Relaxed structures: CuInSn

In CuInSn, every In atom was replaced by Al or Ga. Each began in the structure of CuInSn, and the atoms and the lattice relaxed within its symmetry.

CuAlSn (I4mm), held on the lattice of CuInSn, relaxed in PBEsol (GPAW):
{"group": "I4mm", "cell": {"a": 3.145, "c": 12.18}, "sites": [["Al", "2a", 0, 0, 0.7018], ["Cu", "2a", 0, 0, 0.3147], ["Sn", "2a", 0, 0, 0.9835]]}
